Trigonal Hf2WCr3 from first principles

The starting structure is a calculated one from the Alexandria database (agm005845165).

How was it computed?
Our DFT code relaxed the cell in r2SCAN, with our DFT code's soft PAW datasets, plane waves to 500 eV, Gaussian smearing of 0.1 eV. That geometry also served for mBEEF (VASP). A copy was also relaxed with PBEsol (our DFT code) and the machine-learned potential MACE-MPA-0.

Computing times, on virtual CPUs of a shared AMD EPYC server
Method | k-points | One run
r2SCAN (our DFT code) | 9×9×9 | 67 s on 1 CPU
r2SCAN (VASP) | 9×9×9 | not given
PBEsol (our DFT code) | 9×9×9 | 44 s on 1 CPU
mBEEF (VASP) | 9×9×9 | not given
r2SCAN+rVV10 (our DFT code) | 9×9×9 | 37 s on 1 CPU
M06-SX (VASP) | 8×8×8 | not given
HSE06 (our DFT code) | 9×9×9 | 48 s on 8 CPUs
MACE-MPA-0 | n/a | under 1 s on 1 CPU
PBEsol+DMFT (w2dynamics) | 8×8×8 | not given
One run is the wall time to compute the 6-atom cell from scratch, at fixed geometry with those k-points, plus any analysis of its bands, orbitals and charges, which differs between methods. M06-SX (VASP) takes its exact exchange from every second k-point along each axis. DMFT's k-points and times are for primitive cells, which can have fewer atoms, and one run covers its bands and all the iterations of its loop.

The properties listed below are for a state with no moment on Cr. mBEEF is a meta-GGA that was fitted to molecules, solids and adsorption together. The density of states is a broadened average over interpolated bands, and can be 20% or more from the value at the Fermi level itself. The k-mesh alone can make changes of about 3% in the density of states, so its trend here is hardly resolved.

Where are the atoms?
The crystal is trigonal, R-3m (No. 166, hexagonal axes), with a = 5.067 Å, c = 12.583 Å. Its sites are Cr 9d (0, 1/2, 1/2); Hf 6c (0, 0, 0.3762); W 3a (0, 0, 0).

What does the calculation predict?
Property | r2SCAN | PBEsol | MACE-MPA-0 | mBEEF
Formation energy (eV/atom) | 0.046 | −0.102 | −0.120 | n/a
Bulk modulus (GPa) | n/a | 212 | 221 | n/a
Density of states within 0.4 eV of E_F (states/eV per atom) | 0.59 | 0.66 | n/a | 0.68
Shear modulus (GPa) | n/a | 80 | 81 | n/a

The hybrid HSE06 in our DFT code disagrees on the formation energy, giving 0.492 eV/atom. The hybrid M06-SX in the program VASP disagrees on the density of states within 0.4 eV of E_F, giving 0.36 states/eV per atom.

What is known of its stability?
At 0 K, PBEsol finds no imaginary vibration at the zone centre. In r2SCAN it is unstable against its elements.